Computed properties of Y12TlSn3 (P4/mmm)

This crystal was modelled from La12AlSn3 (P4/mmm) by replacing La by Y, then replacing Al by Tl.

VASP relaxed the cell in r2SCAN, with PBE PAW potentials (Y_sv, Sn_d, Tl_d), a 450 eV cutoff, Gaussian smearing of 0.1 eV. That geometry also served for the hybrid HSE06 (VASP). A copy was also relaxed with PBEsol (VASP) and the machine-learned potential SevenNet-0.

Computing times, on virtual CPUs of a shared Intel Xeon server
Method | k-points | One run
r2SCAN (VASP) | 7×7×2 | 4 min on 16 CPUs
PBEsol (VASP) | 7×7×2 | 2.5 min on 16 CPUs
r2SCAN-L (VASP) | 7×7×2 | 22 min on 16 CPUs
HSE06 (VASP) | 6×6×2 | 69 min on 16 CPUs
SevenNet-0 | n/a | under 1 s on 1 CPU
One run is the wall time to compute the 16-atom cell from scratch, at fixed geometry with those k-points, plus any analysis of its bands, orbitals and charges, which differs between methods. HSE06 (VASP) takes its exact exchange from every second k-point along each axis.

HSE06 tends to make a metal's bands too wide and its moments too large, so a GGA is often nearer to measurement. The density of states is a broadened average over interpolated bands, and can be 20% or more from the value at the Fermi level itself.

The crystal is tetragonal (P4/mmm). Its primitive cell in fractional coordinates:
a, b, c = 4.842, 4.842, 19.337 Å; α, β, γ = 90°, 90°, 90°
Tl 0.5 0.5 0
Sn 0.5 0.5 0.5
Sn 0.5 0.5 0.2503
Sn 0.5 0.5 0.7497
Y 0 0 0
Y 0 0 0.5
Y 0 0 0.2509
Y 0 0 0.7491
Y 0 0.5 0.1268
Y 0 0.5 0.8732
Y 0.5 0 0.1268
Y 0.5 0 0.8732
Y 0 0.5 0.3755
Y 0 0.5 0.6245
Y 0.5 0 0.3755
Y 0.5 0 0.6245

Method | Formation energy (eV/atom) | Volume per atom (Å³) | Bulk modulus (GPa) | Density of states within 0.4 eV of E_F (states/eV per atom)
r2SCAN | −0.395 | 28.33 | n/a | 1.31
HSE06 | n/a | n/a | n/a | 1.12
PBEsol | −0.419 | 26.95 | n/a | 1.23
SevenNet-0 | −0.392 | 28.67 | 48 | n/a

It has no band gap in r2SCAN, and the states at the Fermi level are mainly Y d. It has none in HSE06 either.

At 0 K, SevenNet-0 finds it unstable, with imaginary vibration in a supercell of 64 atoms (down to 52i cm⁻¹).